Relaxed structures: La3AgAu2O6

In La3AgAu2O6, every Ag atom was replaced by Li or Na. Each began in the structure of La3AgAu2O6, and the atoms and the lattice relaxed within its symmetry.

La3AgAu2O6 (C2/m), relaxed in PBEsol (VASP):
{"group": "C2/m", "cell": {"a": 6.629, "b": 11.482, "c": 6.36, "beta": 110.41}, "sites": [["Ag", "2a", 0, 0, 0], ["Au", "4g", 0, 0.3327, 0], ["La", "2d", 0, 0.5, 0.5], ["La", "4h", 0, 0.1651, 0.5], ["O", "4i", 0.1139, 0, 0.3385], ["O", "8j", 0.1104, 0.3327, 0.334]]}

La3AgAu2O6 (C2/m), relaxed in revPBE (SIESTA):
{"group": "C2/m", "cell": {"a": 6.767, "b": 11.721, "c": 6.564, "beta": 110.13}, "sites": [["Ag", "2a", 0, 0, 0], ["Au", "4g", 0, 0.3324, 0], ["La", "2d", 0, 0.5, 0.5], ["La", "4h", 0, 0.1649, 0.5], ["O", "4i", 0.115, 0, 0.3405], ["O", "8j", 0.11, 0.3325, 0.3328]]}

La3LiAu2O6 (C2/m), relaxed in revPBE (SIESTA):
{"group": "C2/m", "cell": {"a": 6.73, "b": 11.676, "c": 6.482, "beta": 110.4}, "sites": [["Au", "4g", 0, 0.3337, 0], ["La", "2d", 0, 0.5, 0.5], ["La", "4h", 0, 0.1605, 0.5], ["Li", "2a", 0, 0, 0], ["O", "4i", 0.1042, 0, 0.3162], ["O", "8j", 0.1105, 0.3331, 0.3347]]}

La3NaAu2O6 (C2/m), relaxed in revPBE (SIESTA):
{"group": "C2/m", "cell": {"a": 6.699, "b": 11.601, "c": 6.729, "beta": 109.74}, "sites": [["Au", "4g", 0, 0.3316, 0], ["La", "2d", 0, 0.5, 0.5], ["La", "4h", 0, 0.162, 0.5], ["Na", "2a", 0, 0, 0], ["O", "4i", 0.1183, 0, 0.3471], ["O", "8j", 0.105, 0.3314, 0.3243]]}
